Relaxed structures: Ti2Ni

Films of Ti2Ni were cut with (100) or (101) faces. Each has the bulk's composition, and bare surfaces. The in-plane lattice was held at the bulk's, and all atoms relaxed.

The (100) surface of Ti2Ni (I4/mcm), 11.9 Å film, relaxed in r2SCAN:
24
Lattice="4.8955 0 0 0 6.0015 0 0 0 23.8553" pbc="T T F"
Ti 2.448 1.055 6.693
Ti 0 4.946 6.693
Ni 1.224 3.001 7.37
Ni 3.672 3.001 7.37
Ti 0 0.933 8.41
Ti 2.448 5.068 8.41
Ti 2.448 2.048 9.419
Ti 0 3.954 9.419
Ni 1.224 0 10.499
Ni 3.672 0 10.499
Ti 0 2.013 11.346
Ti 2.448 3.988 11.346
Ti 2.448 0.988 12.509
Ti 0 5.014 12.509
Ni 1.224 3.001 13.357
Ni 3.672 3.001 13.357
Ti 0 0.953 14.436
Ti 2.448 5.049 14.436
Ti 2.448 2.068 15.445
Ti 0 3.934 15.445
Ni 1.224 0 16.485
Ni 3.672 0 16.485
Ti 0 1.945 17.163
Ti 2.448 4.056 17.163

The (100) surface of Ti2Ni (I4/mcm), 11.9 Å film, relaxed in PBEsol:
24
Lattice="4.8413 0 0 0 5.9659 0 0 0 23.8553" pbc="T T F"
Ti 2.421 1.008 6.756
Ti 0 4.958 6.756
Ni 1.21 2.983 7.383
Ni 3.631 2.983 7.383
Ti 0 0.947 8.449
Ti 2.421 5.019 8.449
Ti 2.421 2.038 9.437
Ti 0 3.928 9.437
Ni 1.21 0 10.511
Ni 3.631 0 10.511
Ti 0 2.016 11.343
Ti 2.421 3.95 11.343
Ti 2.421 0.967 12.512
Ti 0 4.999 12.512
Ni 1.21 2.983 13.344
Ni 3.631 2.983 13.344
Ti 0 0.945 14.418
Ti 2.421 5.021 14.418
Ti 2.421 2.036 15.406
Ti 0 3.93 15.406
Ni 1.21 0 16.472
Ni 3.631 0 16.472
Ti 0 1.975 17.099
Ti 2.421 3.991 17.099

The (101) surface of Ti2Ni (I4/mcm), 13.2 Å film, relaxed in r2SCAN:
21
Lattice="4.899 -0.0048 0 -1.2183 4.7451 0 0 0 24.9561" pbc="T T F"
Ti 1.747 1.184 6.548
Ni 0.533 3.376 6.824
Ti 2.988 4.012 7.215
Ti 4.286 1.665 8.367
Ni 1.853 2.342 8.635
Ti 0.579 4.559 8.972
Ti 3.093 3.997 10.233
Ni 3.036 1.453 10.591
Ti 0.595 2.172 10.915
Ti 0.603 4.595 12.139
Ni 4.272 0.533 12.478
Ti 2.999 2.735 12.817
Ti 0.653 2.127 14.041
Ni -0.648 4.313 14.365
Ti 3.021 0.254 14.723
Ti 2.969 2.702 15.984
Ni 0.507 3.388 16.321
Ti 0.466 0.832 16.589
Ti 3.061 0.156 17.742
Ni 1.835 2.365 18.132
Ti -0.589 2.998 18.409

The (101) surface of Ti2Ni (I4/mcm), 13.2 Å film, relaxed in PBEsol:
21
Lattice="4.8637 0.0001 0 -1.2048 4.7121 0 0 0 24.9561" pbc="T T F"
Ti 1.803 1.15 6.605
Ni 0.585 3.333 6.857
Ti 3.028 3.981 7.267
Ti 4.284 1.646 8.397
Ni 1.863 2.322 8.675
Ti 0.585 4.516 9.011
Ti 3.095 3.952 10.253
Ni 3.023 1.427 10.605
Ti 0.598 2.134 10.934
Ti 0.589 4.538 12.138
Ni 4.226 0.514 12.478
Ti 2.957 2.699 12.818
Ti 0.626 2.112 14.023
Ni -0.66 4.286 14.351
Ti 2.974 0.269 14.703
Ti 2.937 2.69 15.945
Ni 0.495 3.385 16.281
Ti 0.445 0.85 16.56
Ti 3.018 0.212 17.689
Ni 1.791 2.397 18.099
Ti -0.626 3.036 18.352
